Relaxed structures: PtAs2

In PtAs2, every Pt atom was replaced by Ni or Pd. Each began in the structure of PtAs2, and the atoms and the lattice relaxed within its symmetry.

PtAs2 (Pa-3), relaxed in WC (SIESTA):
{"group": "Pa-3", "cell": {"a": 6.022}, "sites": [["As", "8c", 0.1174, 0.6174, 0.8826], ["Pt", "4a", 0, 0, 0]]}

PdAs2 (Pa-3), relaxed in WC (SIESTA):
{"group": "Pa-3", "cell": {"a": 6.036}, "sites": [["As", "8c", 0.1176, 0.6176, 0.8824], ["Pd", "4a", 0, 0, 0]]}

NiAs2 (Pa-3), held on the lattice of PtAs2, relaxed in r2SCAN (VASP):
{"group": "Pa-3", "cell": {"a": 6.009}, "sites": [["As", "8c", 0.1195, 0.6195, 0.8805], ["Ni", "4a", 0, 0, 0]]}
